Relaxed structures: In8PAs7

One point defect at a time was put into In8PAs7: P-on-As antisite (site 2 of 3); In vacancy (next to 3 As and 1 P). The perfect cell has 32 atoms. Its lattice was held, and the atoms relaxed.

A neutral P-on-As antisite (site 2 of 3) in In8PAs7 (I-42m), 32-atom cell, relaxed in PBEsol (VASP):
32
Lattice="-6.0677 6.0677 0 -6.0677 -6.0677 0 3.0339 3.0339 12.117" pbc="T T T"
P -3.034 -3.034 0.026
As -6.068 0 0.001
In -4.534 -4.534 1.487
In -7.617 -1.549 1.476
In -1.534 -1.534 1.487
In -4.519 1.549 1.476
As -6.082 -3.039 3.016
As -9.106 -0.015 3.016
As -3.029 0.015 3.016
As -6.053 3.039 3.016
In -4.568 -1.499 4.526
In -7.567 1.499 4.526
In -1.535 1.535 4.573
In -4.533 4.533 4.573
As -3.034 -3.034 6.03
P -3.034 3.034 6.037
As -6.068 0 6.089
As 0 0 6.081
In -4.502 1.565 7.549
In -1.565 4.502 7.549
In -1.531 -1.531 7.587
In 1.531 1.531 7.587
As -3.033 0.015 9.101
As -6.053 3.035 9.101
As -0.015 3.033 9.101
As -3.035 6.053 9.101
In -4.592 -1.476 10.62
In -7.544 1.476 10.62
In -1.48 1.48 10.65
In -4.588 4.588 10.65
As -3.034 -3.034 12.09
P -6.068 0 12.113

A neutral In vacancy (next to 3 As and 1 P) in In8PAs7 (I-42m), 32-atom cell, relaxed in PBEsol (VASP):
31
Lattice="-6.0677 6.0677 0 -6.0677 -6.0677 0 3.0339 3.0339 12.117" pbc="T T T"
P -3.029 -3.029 0.027
As -0.026 -0.026 0.013
P -3.107 2.96 0.139
As -5.875 0.193 0.304
In -7.6 -1.532 1.401
In -4.533 -4.533 1.482
In -1.563 -1.563 1.572
As -3.251 0.149 2.743
As -5.919 2.817 2.743
As -6.091 -3.032 3.006
As -9.1 -0.023 3.006
In -4.517 -1.446 4.443
In -1.618 1.442 4.409
In -7.514 1.55 4.443
In -4.626 4.449 4.409
As -3.003 -3.003 6.011
As -0.039 -0.039 5.993
As -3.048 3.02 6.008
As -6.069 -0.001 6.056
In 1.513 1.513 7.523
In -1.514 -1.514 7.644
In -4.543 1.524 7.6
In -1.536 4.532 7.583
As 0.009 3.027 9.12
As -3.041 6.077 9.12
As -3.028 0.041 9.191
As -6.026 3.04 9.191
In -4.634 -1.45 10.719
In -7.517 1.434 10.719
In -1.508 1.584 10.774
In -4.483 4.56 10.774
